Relaxed structures: Zr3CoNiSi3

In Zr3CoNiSi3, one Ni atom in 6 was replaced by Fe or Au. All runs used one cell of 48 atoms, in which the atoms and the lattice relaxed.

Zr3CoNiSi3 (Amm2), relaxed in r2SCAN:
{"group": "Amm2", "cell": {"a": 12.924, "b": 3.833, "c": 10.014}, "sites": [["Co", "4c", 0.1696, 0, 0.7791], ["Ni", "4c", 0.3314, 0, 0.2202], ["Si", "2a", 0, 0, 0.6679], ["Si", "2b", 0.5, 0, 0.3349], ["Si", "4c", 0.2069, 0, 0.3888], ["Si", "4c", 0.2912, 0, 0.6091], ["Zr", "2a", 0, 0, 0.3655], ["Zr", "2b", 0.5, 0, 0.635], ["Zr", "4c", 0.133, 0, 0.0759], ["Zr", "4c", 0.366, 0, 0.9253]]}

Zr3CoNiSi3 (Amm2), relaxed in PBEsol:
{"group": "Amm2", "cell": {"a": 12.854, "b": 3.815, "c": 9.935}, "sites": [["Co", "4c", 0.167, 0, 0.7791], ["Ni", "4c", 0.3335, 0, 0.22], ["Si", "2a", 0, 0, 0.6658], ["Si", "2b", 0.5, 0, 0.3374], ["Si", "4c", 0.2073, 0, 0.3884], ["Si", "4c", 0.291, 0, 0.6097], ["Zr", "2a", 0, 0, 0.3645], ["Zr", "2b", 0.5, 0, 0.6359], ["Zr", "4c", 0.1333, 0, 0.0753], ["Zr", "4c", 0.3659, 0, 0.9258]]}

Zr3CoNiSi3 (Amm2), relaxed in r2SCAN+rVV10:
{"group": "Amm2", "cell": {"a": 12.897, "b": 3.826, "c": 9.99}, "sites": [["Co", "4c", 0.1696, 0, 0.7791], ["Ni", "4c", 0.3314, 0, 0.2202], ["Si", "2a", 0, 0, 0.668], ["Si", "2b", 0.5, 0, 0.3349], ["Si", "4c", 0.2069, 0, 0.3888], ["Si", "4c", 0.2912, 0, 0.609], ["Zr", "2a", 0, 0, 0.3657], ["Zr", "2b", 0.5, 0, 0.6349], ["Zr", "4c", 0.1329, 0, 0.0759], ["Zr", "4c", 0.366, 0, 0.9253]]}

Zr3CoNiSi3 (Amm2), relaxed in HSE06:
{"group": "Amm2", "cell": {"a": 12.867, "b": 3.82, "c": 10.005}, "sites": [["Co", "4c", 0.1737, 0, 0.7795], ["Ni", "4c", 0.329, 0, 0.2208], ["Si", "2a", 0, 0, 0.6691], ["Si", "2b", 0.5, 0, 0.3332], ["Si", "4c", 0.2058, 0, 0.3892], ["Si", "4c", 0.2915, 0, 0.6081], ["Zr", "2a", 0, 0, 0.3656], ["Zr", "2b", 0.5, 0, 0.6349], ["Zr", "4c", 0.1322, 0, 0.076], ["Zr", "4c", 0.3665, 0, 0.9249]]}

Fe substituting for Ni in Zr3CoNiSi3 (Amm2), 1 in 6, relaxed in r2SCAN:
48
Lattice="0.0064 5.7534 -5.0055 0.0064 -5.7534 -5.0055 -12.9234 0 0.0166" pbc="T T T"
Zr -4.712 0 -9.271
Zr -8.185 0 -9.247
Co -10.738 0 -7.792
Co -2.203 0 -7.802
Ni -8.629 -1.92 -7.194
Ni -4.272 -1.912 -7.209
Ni -8.629 1.92 -7.194
Ni -4.272 1.912 -7.209
Si 0.002 0 -6.688
Zr -6.455 0 -6.356
Zr -6.451 -3.832 -6.342
Zr -6.451 3.832 -6.342
Si -9.159 -3.837 -6.085
Si -3.766 -3.841 -6.111
Si -9.154 0 -6.086
Si -3.757 0 -6.105
Si -9.159 3.837 -6.085
Si -3.766 3.841 -6.111
Zr -11.199 -1.919 -5.751
Zr -1.716 -1.916 -5.772
Zr -11.199 1.919 -5.751
Zr -1.716 1.916 -5.772
Zr -8.185 -1.912 -4.243
Zr -4.721 -1.888 -4.234
Zr -8.185 1.912 -4.243
Zr -4.721 1.888 -4.234
Si -10.24 -3.834 -3.881
Si -2.669 -3.825 -3.883
Si -10.233 0 -3.873
Si -2.662 0 -3.891
Si -10.24 3.834 -3.881
Si -2.669 3.825 -3.883
Zr -12.913 -3.832 -3.64
Zr -12.909 0 -3.643
Zr -12.913 3.832 -3.64
Si -6.452 -3.834 -3.355
Si -6.452 3.834 -3.355
Si -6.436 0 -3.307
Co -10.74 -1.917 -2.784
Co -2.199 -1.906 -2.787
Co -10.74 1.917 -2.784
Co -2.199 1.906 -2.787
Ni -8.621 0 -2.179
Fe -4.234 0 -2.224
Si -0.005 -1.914 -1.675
Si -0.005 1.914 -1.675
Zr -1.736 0 -0.755
Zr -11.203 0 -0.745

Fe substituting for Ni in Zr3CoNiSi3 (Amm2), 1 in 6, relaxed in PBEsol:
48
Lattice="0.0059 5.722 -4.9695 0.0059 -5.722 -4.9695 -12.8486 0 0.0154" pbc="T T T"
Zr -8.141 0 -9.185
Zr -4.684 0 -9.206
Co -10.705 0 -7.738
Co -2.154 0 -7.745
Ni -4.276 -1.905 -7.154
Ni -4.276 1.905 -7.154
Ni -8.553 -1.909 -7.142
Ni -8.553 1.909 -7.142
Si -0.002 -3.818 -6.615
Si 0.002 0 -6.621
Si -0.002 3.818 -6.615
Zr -6.411 -3.822 -6.307
Zr -6.419 0 -6.318
Zr -6.411 3.822 -6.307
Si -9.108 -3.817 -6.051
Si -3.741 -3.819 -6.062
Si -3.731 0 -6.069
Si -9.108 3.817 -6.051
Si -3.741 3.819 -6.062
Si -9.105 0 -6.049
Zr -11.133 -1.909 -5.706
Zr -1.709 -1.906 -5.723
Zr -11.133 1.909 -5.706
Zr -1.709 1.906 -5.723
Zr -8.139 -1.902 -4.22
Zr -4.692 -1.881 -4.213
Zr -8.139 1.902 -4.22
Zr -4.692 1.881 -4.213
Si -10.176 -3.813 -3.851
Si -2.649 0 -3.869
Si -10.176 3.813 -3.851
Si -2.659 -3.802 -3.848
Si -10.168 0 -3.841
Si -2.659 3.802 -3.848
Zr -12.839 -3.811 -3.606
Zr -12.834 0 -3.609
Zr -12.839 3.811 -3.606
Si -6.416 -3.811 -3.351
Si -6.416 3.811 -3.351
Si -6.397 0 -3.315
Co -10.712 -1.908 -2.766
Co -2.165 -1.891 -2.763
Co -10.712 1.908 -2.766
Co -2.165 1.891 -2.763
Ni -8.54 0 -2.164
Fe -4.232 0 -2.205
Zr -11.136 0 -0.735
Zr -1.726 0 -0.739

Fe substituting for Ni in Zr3CoNiSi3 (Amm2), 1 in 6, relaxed in r2SCAN+rVV10:
48
Lattice="0.0064 5.7415 -4.9929 0.0064 -5.7415 -4.9929 -12.8964 0 0.0165" pbc="T T T"
Zr -8.168 0 -9.223
Zr -4.703 0 -9.248
Co -10.717 0 -7.773
Co -2.196 0 -7.783
Ni -8.609 -1.916 -7.176
Ni -4.266 -1.909 -7.19
Ni -8.609 1.916 -7.176
Ni -4.266 1.909 -7.19
Si 0.002 0 -6.671
Zr -6.438 -3.825 -6.325
Zr -6.442 0 -6.339
Zr -6.438 3.825 -6.325
Si -9.14 -3.829 -6.07
Si -3.758 -3.832 -6.095
Si -9.135 0 -6.072
Si -3.749 0 -6.09
Si -9.14 3.829 -6.07
Si -3.758 3.832 -6.095
Zr -1.712 -1.912 -5.757
Zr -1.712 1.912 -5.757
Zr -11.176 -1.915 -5.737
Zr -11.176 1.915 -5.737
Zr -8.167 -1.908 -4.232
Zr -4.712 -1.885 -4.223
Zr -8.167 1.908 -4.232
Zr -4.712 1.885 -4.223
Si -10.218 -3.826 -3.871
Si -2.664 -3.817 -3.873
Si -10.211 0 -3.864
Si -2.656 0 -3.883
Si -10.218 3.826 -3.871
Si -2.664 3.817 -3.873
Zr -12.886 -3.824 -3.632
Zr -12.882 0 -3.635
Zr -12.886 3.824 -3.632
Si -6.439 -3.826 -3.347
Si -6.422 0 -3.3
Si -6.439 3.826 -3.347
Co -10.719 -1.913 -2.777
Co -2.193 -1.901 -2.78
Co -10.719 1.913 -2.777
Co -2.193 1.901 -2.78
Ni -8.602 0 -2.174
Fe -4.226 0 -2.218
Si -0.005 -1.91 -1.671
Si -0.005 1.91 -1.671
Zr -1.732 0 -0.752
Zr -11.18 0 -0.743

Fe substituting for Ni in Zr3CoNiSi3 (Amm2), 1 in 6, relaxed in HSE06:
48
Lattice="0.0053 5.7385 -4.9926 0.0053 -5.7385 -4.9926 -12.8789 0 0.0137" pbc="T T T"
Zr -4.698 0 -9.261
Zr -8.145 0 -9.225
Co -10.626 0 -7.774
Co -2.261 0 -7.798
Ni -8.644 -1.913 -7.184
Ni -4.222 -1.902 -7.207
Ni -8.644 1.913 -7.184
Ni -4.222 1.902 -7.207
Si 0.006 0 -6.68
Zr -6.438 -3.792 -6.316
Zr -6.433 0 -6.342
Zr -6.438 3.792 -6.316
Si -9.124 -3.825 -6.059
Si -3.77 -3.831 -6.103
Si -9.113 0 -6.056
Si -3.754 0 -6.083
Si -9.124 3.825 -6.059
Si -3.77 3.831 -6.103
Zr -1.71 -1.91 -5.768
Zr -1.71 1.91 -5.768
Zr -11.165 -1.913 -5.74
Zr -11.165 1.913 -5.74
Zr -8.146 -1.906 -4.219
Zr -4.717 -1.868 -4.203
Zr -8.146 1.906 -4.219
Zr -4.717 1.868 -4.203
Si -10.223 -3.827 -3.877
Si -2.642 -3.815 -3.89
Si -10.217 0 -3.866
Si -2.646 0 -3.873
Si -10.223 3.827 -3.877
Si -2.642 3.815 -3.89
Zr -12.87 -3.822 -3.635
Zr -12.868 0 -3.634
Zr -12.87 3.822 -3.635
Si -6.428 -3.828 -3.337
Si -6.428 3.828 -3.337
Si -6.415 0 -3.237
Co -10.642 -1.914 -2.784
Co -2.232 -1.909 -2.788
Co -10.642 1.914 -2.784
Co -2.232 1.909 -2.788
Ni -8.635 0 -2.174
Fe -4.18 0 -2.233
Si -0.002 -1.912 -1.675
Si -0.002 1.912 -1.675
Zr -11.178 0 -0.75
Zr -1.735 0 -0.775

Au substituting for Ni in Zr3CoNiSi3 (Amm2), 1 in 6, relaxed in r2SCAN:
48
Lattice="-0.0077 5.7688 -5.0316 -0.0077 -5.7688 -5.0316 -12.952 0 -0.0199" pbc="T T T"
Zr -8.229 0 -9.333
Zr -4.748 0 -9.266
Co -10.753 0 -7.858
Co -2.203 0 -7.846
Ni -8.681 -1.923 -7.266
Ni -4.324 -1.914 -7.257
Ni -8.681 1.923 -7.266
Ni -4.324 1.914 -7.257
Si -12.942 0 -6.767
Zr -6.496 -3.821 -6.401
Zr -6.493 0 -6.405
Zr -6.496 3.821 -6.401
Si -9.196 0 -6.151
Si -9.195 -3.849 -6.149
Si -3.728 -3.745 -6.063
Si -3.778 0 -6.145
Si -3.728 3.745 -6.063
Si -9.195 3.849 -6.149
Zr -11.24 -1.924 -5.814
Zr -1.699 -1.912 -5.794
Zr -11.24 1.924 -5.814
Zr -1.699 1.912 -5.794
Zr -8.242 -1.946 -4.308
Zr -4.774 -1.937 -4.324
Zr -8.242 1.946 -4.308
Zr -4.774 1.937 -4.324
Si -2.626 0 -3.992
Si -10.282 -3.849 -3.932
Si -2.679 -3.828 -3.884
Si -10.279 0 -3.935
Si -10.282 3.849 -3.932
Si -2.679 3.828 -3.884
Zr -12.951 -3.835 -3.696
Zr -12.943 0 -3.692
Zr -12.951 3.835 -3.696
Si -6.592 0 -3.461
Si -6.495 -3.847 -3.385
Si -6.495 3.847 -3.385
Co -10.746 -1.922 -2.826
Co -2.18 -1.911 -2.799
Co -10.746 1.922 -2.826
Co -2.18 1.911 -2.799
Ni -8.68 0 -2.237
Au -4.358 0 -2.185
Si -12.945 -1.918 -1.712
Si -12.945 1.918 -1.712
Zr -11.233 0 -0.774
Zr -1.692 0 -0.724

Au substituting for Ni in Zr3CoNiSi3 (Amm2), 1 in 6, relaxed in PBEsol:
48
Lattice="-0.0082 5.7394 -4.9908 -0.0082 -5.7394 -4.9908 -12.8843 0 -0.0212" pbc="T T T"
Zr -8.188 0 -9.266
Zr -4.723 0 -9.196
Co -10.73 0 -7.795
Co -2.15 0 -7.782
Ni -8.61 -1.912 -7.207
Ni -4.336 -1.906 -7.196
Ni -8.61 1.912 -7.207
Ni -4.336 1.906 -7.196
Si -12.886 -3.832 -6.666
Si -12.874 0 -6.687
Si -12.886 3.832 -6.666
Zr -6.463 -3.8 -6.36
Zr -6.46 0 -6.366
Zr -6.463 3.8 -6.36
Si -9.151 -3.829 -6.108
Si -9.151 0 -6.108
Si -3.757 0 -6.108
Si -9.151 3.829 -6.108
Si -3.706 -3.726 -6.019
Si -3.706 3.726 -6.019
Zr -11.177 -1.914 -5.761
Zr -11.177 1.914 -5.761
Zr -1.695 -1.903 -5.741
Zr -1.695 1.903 -5.741
Zr -8.2 -1.936 -4.28
Zr -4.75 -1.924 -4.294
Zr -8.2 1.936 -4.28
Zr -4.75 1.924 -4.294
Si -2.615 0 -3.96
Si -10.224 -3.829 -3.897
Si -10.219 0 -3.899
Si -10.224 3.829 -3.897
Si -2.67 -3.807 -3.842
Si -2.67 3.807 -3.842
Zr -12.884 -3.815 -3.656
Zr -12.875 0 -3.654
Zr -12.884 3.815 -3.656
Si -6.555 0 -3.46
Si -6.463 -3.827 -3.386
Si -6.463 3.827 -3.386
Co -10.726 -1.913 -2.805
Co -2.138 -1.895 -2.775
Co -10.726 1.913 -2.805
Co -2.138 1.895 -2.775
Ni -8.606 0 -2.217
Au -4.348 0 -2.168
Zr -11.169 0 -0.763
Zr -1.69 0 -0.709

Au substituting for Ni in Zr3CoNiSi3 (Amm2), 1 in 6, relaxed in r2SCAN+rVV10:
48
Lattice="-0.0077 5.7565 -5.0187 -0.0077 -5.7565 -5.0187 -12.9275 0 -0.0199" pbc="T T T"
Zr -8.213 0 -9.31
Zr -4.739 0 -9.243
Co -10.735 0 -7.837
Co -2.196 0 -7.825
Ni -8.662 -1.918 -7.247
Ni -4.318 -1.91 -7.239
Ni -8.662 1.918 -7.247
Ni -4.318 1.91 -7.239
Si -12.918 0 -6.746
Zr -6.483 -3.812 -6.384
Zr -6.481 0 -6.389
Zr -6.483 3.812 -6.384
Si -9.178 -3.841 -6.135
Si -9.178 0 -6.135
Si -3.772 0 -6.129
Si -9.178 3.841 -6.135
Si -3.721 -3.738 -6.049
Si -3.721 3.738 -6.049
Zr -11.218 -1.92 -5.798
Zr -1.696 -1.908 -5.778
Zr -11.218 1.92 -5.798
Zr -1.696 1.908 -5.778
Zr -8.226 -1.942 -4.297
Zr -4.765 -1.932 -4.312
Zr -8.226 1.942 -4.297
Zr -4.765 1.932 -4.312
Si -2.621 0 -3.981
Si -10.262 -3.841 -3.922
Si -2.674 -3.82 -3.874
Si -10.258 0 -3.923
Si -10.262 3.841 -3.922
Si -2.674 3.82 -3.874
Zr -12.927 -3.827 -3.687
Zr -12.919 0 -3.683
Zr -12.927 3.827 -3.687
Si -6.578 0 -3.454
Si -6.482 -3.838 -3.379
Si -6.482 3.838 -3.379
Co -10.73 -1.919 -2.819
Co -2.175 -1.906 -2.791
Co -10.73 1.919 -2.819
Co -2.175 1.906 -2.791
Ni -8.657 0 -2.23
Au -4.351 0 -2.18
Si -12.921 -1.914 -1.706
Si -12.921 1.914 -1.706
Zr -11.211 0 -0.772
Zr -1.69 0 -0.722

Au substituting for Ni in Zr3CoNiSi3 (Amm2), 1 in 6, relaxed in HSE06:
48
Lattice="-0.0067 5.7463 -5.026 -0.0067 -5.7463 -5.026 -12.9077 0 -0.0174" pbc="T T T"
Zr -8.196 0 -9.316
Zr -4.733 0 -9.254
Co -10.678 0 -7.85
Co -2.233 0 -7.843
Ni -8.672 -1.915 -7.258
Ni -4.287 -1.903 -7.252
Ni -8.672 1.915 -7.258
Ni -4.287 1.903 -7.252
Si -12.896 0 -6.775
Zr -6.47 -3.808 -6.39
Zr -6.471 0 -6.394
Zr -6.47 3.808 -6.39
Si -9.161 -3.834 -6.134
Si -3.715 -3.724 -6.051
Si -9.163 0 -6.136
Si -3.764 0 -6.132
Si -3.715 3.724 -6.051
Si -9.161 3.834 -6.134
Zr -11.212 -1.916 -5.808
Zr -1.679 -1.903 -5.789
Zr -11.212 1.916 -5.808
Zr -1.679 1.903 -5.789
Zr -8.211 -1.938 -4.298
Zr -4.761 -1.926 -4.314
Zr -8.211 1.938 -4.298
Zr -4.761 1.926 -4.314
Si -2.604 0 -3.994
Si -10.258 -3.833 -3.928
Si -2.657 -3.809 -3.881
Si -10.254 0 -3.932
Si -10.258 3.833 -3.928
Si -2.657 3.809 -3.881
Zr -12.905 -3.815 -3.693
Zr -12.897 0 -3.689
Zr -12.905 3.815 -3.693
Si -6.471 -3.831 -3.372
Si -6.566 0 -3.443
Si -6.471 3.831 -3.372
Co -10.671 -1.915 -2.822
Co -2.211 -1.899 -2.795
Co -10.671 1.915 -2.822
Co -2.211 1.899 -2.795
Ni -8.672 0 -2.235
Au -4.319 0 -2.182
Si -12.903 -1.909 -1.718
Si -12.903 1.909 -1.718
Zr -11.205 0 -0.77
Zr -1.675 0 -0.718
